Crystal record: PbSbF5 (Cc)

PbSbF5 was derived from GeSbF5 (P1) by replacing Ge by Pb.

How was it computed?
Structure relaxed by rev-vdW-DF2 in the program Quantum ESPRESSO. Also run on that structure: the hybrid HSE06 (VASP), r2SCAN+rVV10 (VASP) and the hybrid HSEsol (VASP).

Computing times, on virtual CPUs of a shared Intel Xeon server
Method | k-points | One run
rev-vdW-DF2 (Quantum ESPRESSO) | 5×4×5 | 3.9 min on 16 CPUs
r2SCAN+rVV10 (VASP) | 5×4×5 | not given
OFR2 (VASP) | 5×4×5 | not given
HSEsol (VASP) | 3×3×3 | not given
HSE06 (VASP) | 3×2×3 | not given
HSE06+BSE (VASP) | 4×4×4 | not given
One run is the wall time to compute the 14-atom cell from scratch, at fixed geometry with those k-points, plus any analysis of its bands, orbitals and charges, which differs between methods. Semilocal runs correct the energies, forces and stresses of HSE06 (VASP) for a coarse k-mesh, and a single run's time leaves them out. The time of a method with +BSE in its name includes its semilocal bands and screening, but not the run whose gap it borrows.

An atom moved by 1.6 Å as the cell relaxed, so its bonds may not be those that it was built with. The relaxed crystal lies within 0.1 Å of the higher symmetry Ima2. In a test of crystals so near a higher symmetry, about one in twenty had stopped over 1 meV per atom short of its minimum. Spin-orbit coupling is left out of the properties listed below, though the crystal holds Pb and Sb. HSEsol is HSE06's screened hybrid on PBEsol in place of PBE. The HSE06 k-mesh is coarse, which can put its gap about 0.05 eV off.

Where are the atoms?
Monoclinic, Cc (No. 9), with a = 13.497 Å, b = 6.020 Å, c = 6.124 Å, β = 117.0°
F 4a (0.0210, 0.012, 0.457), 4a (0.4040, 0.190, 0.526), 4a (0.2482, 0.081, 0.093), 4a (0.0606, 0.578, 0.408), 4a (0.2887, 0.513, 0.224)
Pb 4a (0.1552, 0.250, 0.330)
Sb 4a (0.4049, 0.274, 0.211)

Sb has 5 F at 2.00 to 2.23 Å.

What does the calculation predict?
Property | Method and value
Band gap (eV) | rev-vdW-DF2 gives 4.29, HSE06 gives 5.59, r2SCAN+rVV10 gives 4.71, HSEsol gives 5.48
Formation energy (eV/atom) | rev-vdW-DF2 gives −2.407
Volume per atom (Å³) | rev-vdW-DF2 gives 15.84
Harmonic-mean electron mass (m_e) | rev-vdW-DF2 gives 1.333, r2SCAN+rVV10 gives 1.294
Harmonic-mean hole mass (m_e) | rev-vdW-DF2 gives 3.90, r2SCAN+rVV10 gives 3.70

In rev-vdW-DF2 the gap is indirect; the valence edge is mainly F p and Sb s; the conduction edge is mainly Sb p and Pb p. Excitons were added by the Bethe-Salpeter equation (HSE06+BSE, in VASP), on PBEsol bands moved rigidly to the gap of HSE06. In tests, such excitons' binding energies lay up to 35% above those of published calculations. The ions are held still. In a polar crystal their screening weakens the real binding, at times severalfold if it is well under 1 eV. The equation's k-mesh and limited bands can put its refractive index 5% off, or 10% near the absorption edge. HSE06's gap is often 1 to 3 eV too narrow in a wide-gap crystal, and about 1 eV in a thin film, which puts the excitons too low by as much, and an index up to 15% too high. In HSE06+BSE, the lowest direct exciton's binding energy is 0.97 eV, the lowest bright exciton's energy is 4.86 eV and the mean refractive index at 589 nm is 1.97. The binding energy counts from the smallest direct gap, and that exciton is bright.